Crystal record: Cs4AuH3 (Fmmm)

This crystal was built from Cs4AuH3 (Pmmm) by rearranging the H and Au atoms into a pattern of space group Fmm2.

How was it computed?
Structure relaxed by HSE06 in the program VASP. Also run on that structure: G0W0@r2SCAN (VASP). Relaxed separately: r2SCAN (VASP) and the machine-learned potential PET-OMat-S.

Computing times, on virtual CPUs of a shared Intel Xeon server
Method | k-points | One run
HSE06 (VASP) | 2×2×2 | 6.3 min on 8 CPUs
r2SCAN (VASP) | 4×4×4 | 3.8 min on 8 CPUs
TASK (VASP) | 4×4×4 | 7.3 min on 4 CPUs
TPSSh (VASP) | 2×2×2 | 3 min on 16 CPUs
G0W0@r2SCAN (VASP) | 2×2×2 | 39 min on 16 CPUs
PET-OMat-S | n/a | under 1 s on 1 CPU
One run is the wall time to compute the 16-atom cell from scratch, at fixed geometry with those k-points, plus any analysis of its bands, orbitals and charges, which differs between methods. Semilocal runs correct the energies, forces and stresses of HSE06 (VASP) for a coarse k-mesh, and a single run's time leaves them out.

The G0W0@r2SCAN gap is rough, as its basis and k-mesh aren't fully converged. The HSE06 k-mesh is coarse, which can put its gap about 0.05 eV off.

Where are the atoms?
Orthorhombic, Fmmm (No. 69), with a = 9.610 Å, b = 13.411 Å, c = 18.971 Å
H 8i (0, 0, 0.1264), 8e (1/4, 1/4, 0), 8f (1/4, 1/4, 1/4)
Au 8i (0, 0, 0.3832)
Cs 16m (0, 0.2349, 0.1255), 8g (0.218, 0, 0), 8d (1/4, 0, 1/4)

What does the calculation predict?
Property | Method and value
Band gap (eV) | HSE06 gives 2.58, G0W0@r2SCAN gives 3.69, r2SCAN gives 1.98
Formation energy (eV/atom) | HSE06 gives −0.170, r2SCAN gives −0.250, PET-OMat-S gives −0.193
Volume per atom (Å³) | HSE06 gives 38.20, r2SCAN gives 37.04, PET-OMat-S gives 38.45
Bulk modulus (GPa) | PET-OMat-S gives 8
Harmonic-mean electron mass (m_e) | r2SCAN gives 0.395

In HSE06 the gap is direct in this ordered cell; the valence edge is mainly H s; the conduction edge is mainly Au p and Cs s.

What is known of its stability?
At 0 K, PET-OMat-S finds no imaginary vibration in a supercell of 64 atoms.